Relaxed structures: Hf5VC2N4

One point defect at a time was put into Hf5VC2N4: N-on-C antisite (next to 3 Hf and 3 V); N vacancy (site 3 of 4); Hf-on-V antisite. The perfect cell has 48 atoms. Its lattice was held, and the atoms relaxed.

Hf5VC2N4 (P3m1), relaxed in r2SCAN:
{"group": "P3m1", "cell": {"a": 3.189, "c": 15.506}, "sites": [["C", "1a", 0, 0, 0.2441], ["C", "1b", "1/3", "2/3", 0.9263], ["Hf", "1a", 0, 0, 0.5017], ["Hf", "1b", "1/3", "2/3", 0.1572], ["Hf", "1b", "1/3", "2/3", 0.6691], ["Hf", "1c", "2/3", "1/3", 0.3284], ["Hf", "1c", "2/3", "1/3", 0.8452], ["N", "1a", 0, 0, 0.7532], ["N", "1b", "1/3", "2/3", 0.4175], ["N", "1c", "2/3", "1/3", 0.076], ["N", "1c", "2/3", "1/3", 0.5859], ["V", "1a", 0, 0, 0.9956]]}

Hf5VC2N4 (P3m1), relaxed in PBEsol:
{"group": "P3m1", "cell": {"a": 3.169, "c": 15.409}, "sites": [["C", "1a", 0, 0, 0.7564], ["C", "1b", "1/3", "2/3", 0.0726], ["Hf", "1a", 0, 0, 0.4986], ["Hf", "1b", "1/3", "2/3", 0.3305], ["Hf", "1b", "1/3", "2/3", 0.8431], ["Hf", "1c", "2/3", "1/3", 0.1553], ["Hf", "1c", "2/3", "1/3", 0.6715], ["N", "1a", 0, 0, 0.2459], ["N", "1b", "1/3", "2/3", 0.583], ["N", "1c", "2/3", "1/3", 0.4141], ["N", "1c", "2/3", "1/3", 0.9255], ["V", "1a", 0, 0, 0.0034]]}

A neutral N-on-C antisite (next to 3 Hf and 3 V) in Hf5VC2N4 (P3m1), 48-atom cell, spin-polarized, relaxed in r2SCAN (doubtful):
{"group": "P3m1", "cell": {"a": 6.378, "c": 15.506}, "sites": [["C", "1b", "1/3", "2/3", 0.2444], ["C", "3d", 0.3329, 0.1665, 0.2445], ["C", "3d", 0.5013, 0.0026, 0.9235], ["Hf", "1a", 0, 0, 0.1546], ["Hf", "1a", 0, 0, 0.6692], ["Hf", "1b", "1/3", "2/3", 0.5021], ["Hf", "1c", "2/3", "1/3", 0.3289], ["Hf", "1c", "2/3", "1/3", 0.8414], ["Hf", "3d", 0.0003, 0.5002, 0.6688], ["Hf", "3d", 0.0015, 0.5008, 0.1586], ["Hf", "3d", 0.1664, 0.3329, 0.3288], ["Hf", "3d", 0.1675, 0.335, 0.8455], ["Hf", "3d", 0.3344, 0.1672, 0.502], ["N", "1a", 0, 0, 0.4179], ["N", "1a", 0, 0, 0.9232], ["N", "1b", "1/3", "2/3", 0.7545], ["N", "1c", "2/3", "1/3", 0.0752], ["N", "1c", "2/3", "1/3", 0.5861], ["N", "3d", 0.0001, 0.5, 0.4175], ["N", "3d", 0.1662, 0.3324, 0.5857], ["N", "3d", 0.1666, 0.3333, 0.0765], ["N", "3d", 0.3298, 0.1649, 0.7536], ["V", "1b", "1/3", "2/3", 0.9976], ["V", "3d", 0.3597, 0.1799, 0.9968]]}

A neutral N-on-C antisite (next to 3 Hf and 3 V) in Hf5VC2N4 (P3m1), 48-atom cell, spin-polarized, relaxed in PBEsol (doubtful: the cells may differ in a second way, such as a distortion that only some of them made, so their differences needn't come from the stated change):
{"group": "P3m1", "cell": {"a": 6.338, "c": 15.409}, "sites": [["C", "1b", "1/3", "2/3", 0.2434], ["C", "3d", 0.3322, 0.1661, 0.2435], ["C", "3d", 0.5007, 0.0013, 0.9257], ["Hf", "1a", 0, 0, 0.1539], ["Hf", "1a", 0, 0, 0.6698], ["Hf", "1b", "1/3", "2/3", 0.5016], ["Hf", "1c", "2/3", "1/3", 0.3289], ["Hf", "1c", "2/3", "1/3", 0.8408], ["Hf", "3d", 0.0004, 0.5002, 0.1581], ["Hf", "3d", 0.1664, 0.3329, 0.3285], ["Hf", "3d", 0.167, 0.334, 0.8457], ["Hf", "3d", 0.335, 0.1675, 0.5018], ["Hf", "3d", 0.5004, 0.0008, 0.6695], ["N", "1a", 0, 0, 0.4175], ["N", "1a", 0, 0, 0.9259], ["N", "1b", "1/3", "2/3", 0.7554], ["N", "1c", "2/3", "1/3", 0.0752], ["N", "1c", "2/3", "1/3", 0.586], ["N", "3d", 0.0007, 0.5003, 0.4169], ["N", "3d", 0.1667, 0.3334, 0.5859], ["N", "3d", 0.1673, 0.3346, 0.0735], ["N", "3d", 0.3296, 0.1648, 0.755], ["V", "1b", "1/3", "2/3", 0.9984], ["V", "3d", 0.3633, 0.1816, 0.9968]]}

A neutral N vacancy (site 3 of 4) in Hf5VC2N4 (P3m1), 48-atom cell, relaxed in r2SCAN (doubtful: the cells may differ in a second way, such as a distortion that only some of them made, so their differences needn't come from the stated change):
{"group": "P3m1", "cell": {"a": 6.378, "c": 15.506}, "sites": [["C", "1a", 0, 0, 0.9221], ["C", "1b", "1/3", "2/3", 0.2452], ["C", "3d", 0.0023, 0.5012, 0.9271], ["C", "3d", 0.3348, 0.1674, 0.2441], ["Hf", "1a", 0, 0, 0.1617], ["Hf", "1a", 0, 0, 0.668], ["Hf", "1b", "1/3", "2/3", 0.4996], ["Hf", "1c", "2/3", "1/3", 0.3287], ["Hf", "1c", "2/3", "1/3", 0.8491], ["Hf", "3d", 0, 0.5, 0.6684], ["Hf", "3d", 0.1662, 0.3324, 0.8437], ["Hf", "3d", 0.1699, 0.3399, 0.3288], ["Hf", "3d", 0.3357, 0.1679, 0.5022], ["Hf", "3d", 0.5009, 0.0018, 0.1567], ["N", "1b", "1/3", "2/3", 0.7528], ["N", "1c", "2/3", "1/3", 0.0767], ["N", "1c", "2/3", "1/3", 0.5848], ["N", "3d", 0.164, 0.3281, 0.0758], ["N", "3d", 0.1683, 0.3366, 0.5874], ["N", "3d", 0.3345, 0.1672, 0.7526], ["N", "3d", 0.5002, 0.0003, 0.4171], ["V", "1b", "1/3", "2/3", 0.993], ["V", "3d", 0.3063, 0.1531, 0.9966]]}

A neutral N vacancy (site 3 of 4) in Hf5VC2N4 (P3m1), 48-atom cell, relaxed in PBEsol (doubtful: the cells may differ in a second way, such as a distortion that only some of them made, so their differences needn't come from the stated change):
{"group": "P3m1", "cell": {"a": 6.338, "c": 15.409}, "sites": [["C", "1a", 0, 0, 0.9235], ["C", "1b", "1/3", "2/3", 0.2449], ["C", "3d", 0.0018, 0.5009, 0.9282], ["C", "3d", 0.3344, 0.1672, 0.2438], ["Hf", "1a", 0, 0, 0.1607], ["Hf", "1a", 0, 0, 0.6689], ["Hf", "1b", "1/3", "2/3", 0.4999], ["Hf", "1c", "2/3", "1/3", 0.3289], ["Hf", "1c", "2/3", "1/3", 0.8479], ["Hf", "3d", 0, 0.5, 0.6688], ["Hf", "3d", 0.1663, 0.3326, 0.8435], ["Hf", "3d", 0.17, 0.3399, 0.3285], ["Hf", "3d", 0.3378, 0.1689, 0.5025], ["Hf", "3d", 0.5007, 0.0015, 0.1564], ["N", "1b", "1/3", "2/3", 0.7537], ["N", "1c", "2/3", "1/3", 0.0743], ["N", "1c", "2/3", "1/3", 0.5848], ["N", "3d", 0, 0.5, 0.4167], ["N", "3d", 0.1647, 0.3293, 0.0747], ["N", "3d", 0.1673, 0.3347, 0.5867], ["N", "3d", 0.3347, 0.1673, 0.7536], ["V", "1b", "1/3", "2/3", 0.9943], ["V", "3d", 0.3096, 0.1548, 0.9972]]}

A neutral Hf-on-V antisite in Hf5VC2N4 (P3m1), 48-atom cell, relaxed in r2SCAN (doubtful: the cells may differ in a second way, such as a distortion that only some of them made, so their differences needn't come from the stated change):
{"group": "P3m1", "cell": {"a": 6.378, "c": 15.506}, "sites": [["C", "1a", 0, 0, 0.927], ["C", "1b", "1/3", "2/3", 0.2464], ["C", "3d", 0.3323, 0.1662, 0.2464], ["C", "3d", 0.5038, 0.0077, 0.9212], ["Hf", "1a", 0, 0, 0.1562], ["Hf", "1a", 0, 0, 0.6677], ["Hf", "1b", "1/3", "2/3", 0.0027], ["Hf", "1b", "1/3", "2/3", 0.5017], ["Hf", "1c", "2/3", "1/3", 0.331], ["Hf", "1c", "2/3", "1/3", 0.8374], ["Hf", "3d", 0.1652, 0.3305, 0.8428], ["Hf", "3d", 0.1664, 0.3328, 0.33], ["Hf", "3d", 0.3354, 0.1677, 0.5019], ["Hf", "3d", 0.5006, 0.0011, 0.6676], ["Hf", "3d", 0.5019, 0.0037, 0.1626], ["N", "1a", 0, 0, 0.4187], ["N", "1b", "1/3", "2/3", 0.7502], ["N", "1c", "2/3", "1/3", 0.0779], ["N", "1c", "2/3", "1/3", 0.5853], ["N", "3d", 0.0009, 0.5004, 0.4182], ["N", "3d", 0.1666, 0.3331, 0.0788], ["N", "3d", 0.167, 0.334, 0.5852], ["N", "3d", 0.3296, 0.1648, 0.7512], ["V", "3d", 0.3618, 0.1809, 0.9934]]}

A neutral Hf-on-V antisite in Hf5VC2N4 (P3m1), 48-atom cell, relaxed in PBEsol (doubtful: the cells may differ in a second way, such as a distortion that only some of them made, so their differences needn't come from the stated change):
{"group": "P3m1", "cell": {"a": 6.338, "c": 15.409}, "sites": [["C", "1a", 0, 0, 0.9284], ["C", "1b", "1/3", "2/3", 0.2458], ["C", "3d", 0.3325, 0.1663, 0.246], ["C", "3d", 0.5046, 0.0091, 0.922], ["Hf", "1a", 0, 0, 0.1566], ["Hf", "1a", 0, 0, 0.6682], ["Hf", "1b", "1/3", "2/3", 0.0024], ["Hf", "1b", "1/3", "2/3", 0.5015], ["Hf", "1c", "2/3", "1/3", 0.331], ["Hf", "1c", "2/3", "1/3", 0.8369], ["Hf", "3d", 0.1653, 0.3306, 0.8425], ["Hf", "3d", 0.1664, 0.3329, 0.3301], ["Hf", "3d", 0.3347, 0.1674, 0.5016], ["Hf", "3d", 0.5003, 0.0005, 0.668], ["Hf", "3d", 0.5018, 0.0037, 0.1618], ["N", "1a", 0, 0, 0.4181], ["N", "1b", "1/3", "2/3", 0.7513], ["N", "1c", "2/3", "1/3", 0.0771], ["N", "1c", "2/3", "1/3", 0.5853], ["N", "3d", 0.0007, 0.5003, 0.4178], ["N", "3d", 0.1653, 0.3306, 0.0775], ["N", "3d", 0.1669, 0.3338, 0.5852], ["N", "3d", 0.3298, 0.1649, 0.752], ["V", "3d", 0.3594, 0.1797, 0.9946]]}
